Magnetic moments of CsNaCoO2 (Cccm)

The starting structure is that of KNaMnO2 (Cccm), with Mn replaced by Co, and K replaced by Cs.

VASP relaxed the atoms and the lattice in PBE+U, with PBE PAW potentials (O, Na_pv, Co, Cs_sv), a 520 eV cutoff, Gaussian smearing of 0.05 eV, U = 3.32 eV on Co d and 3×3×4 k-points along the computed cell's own vectors. r2SCAN was run once at that geometry, with no U, from the same starting spins. The spins are collinear and spin–orbit coupling is left out, so no moment has an orbital part. An atom's moment is the part within a sphere round it, so the atoms' moments needn't add up to the cell's. In a test, such moments on V to Ni lay typically 0.2 to 0.4 μB from measured ordered moments. In a test, a search of spin orders like the one below ended with antiparallel spins for three in four known antiferromagnets, and with parallel ones for seven in eight ferromagnets.

Computing times, on virtual CPUs of a shared server
Method | k-points | Work | Runs | Total CPU time
PBE+U (VASP) | 3×3×4 | 1 cell of 20 atoms, relaxed | 7 | 1.9 h
r2SCAN (VASP) | 3×3×4 | 1 cell of 20 atoms, fixed geometry | 1 | 34 min
A total includes any relaxation, mostly from another method's geometry, and further runs for band edges, spin states, other properties or references, whose cells and meshes can differ.

The PBE+U formation energy is against the pure elements, each relaxed by the same method but with no U on Co. It includes the fitted corrections of Wang et al. (2021) that the Materials Project uses: −0.687 eV for each O and −1.638 eV for each Co. In a test on known compounds, such values lay typically 0.05 eV per atom from measured enthalpies, and over 0.18 in one case of ten. It doesn't show whether the crystal is stable against other compounds.

Net spin moment of the 20-atom cell: PBE+U gives 0.00 μB, r2SCAN gives 0.00 μB
Formation energy: PBE+U gives −1.372 eV/atom
Volume: PBE+U gives 17.18 Å³ per atom

In PBE+U the state given has antiparallel spins that cancel, and a gap at the computed k-points. Its spins started with sizes of 4 μB on Co. The crystal was first relaxed from a start with parallel spins, and two other patterns of signs were then tried at that geometry. The lower lay 41 meV per atom of Co below the first state, so it was relaxed in its turn and is the one given. The first had parallel spins, with a net moment of 12.00 μB for this cell. An order that wasn't tried may lie lower. The relaxation kept the symmetry of the atoms and their starting spins. Any distortions of under 0.02 Å were then averaged out.

The crystal is orthorhombic (Cccm). Its 20-atom cell in fractional coordinates:
a, b, c = 7.135, 7.135, 6.761 Å; α, β, γ = 90°, 90°, 93.13°
O 0.1866 0.8134 0.25
O 0.1866 0.8134 0.75
O 0.8134 0.1866 0.75
O 0.8134 0.1866 0.25
O 0.6169 0.8352 0
O 0.3831 0.1648 0
O 0.8352 0.6169 0.5
O 0.1648 0.3831 0.5
Na 0.8553 0.8553 0.75
Na 0.1447 0.1447 0.75
Na 0.8553 0.8553 0.25
Na 0.1447 0.1447 0.25
Co 0.3342 0.8829 0
Co 0.8829 0.3342 0.5
Co 0.6658 0.1171 0
Co 0.1171 0.6658 0.5
Cs 0.5 0 0.5
Cs 0 0.5 0
Cs 0.5 0.5 0.75
Cs 0.5 0.5 0.25

Spin moments in μB, in the same order of atoms:
PBE+U: 0.00 0.00 0.00 0.00 −0.02 0.02 −0.02 0.02 0.00 0.00 0.00 0.00 2.60 2.60 −2.60 −2.60 0.00 0.00 0.00 0.00
r2SCAN: 0.00 0.00 0.00 0.00 −0.02 0.02 −0.02 0.02 0.00 0.00 0.00 0.00 2.51 2.51 −2.51 −2.51 0.00 0.00 0.00 0.00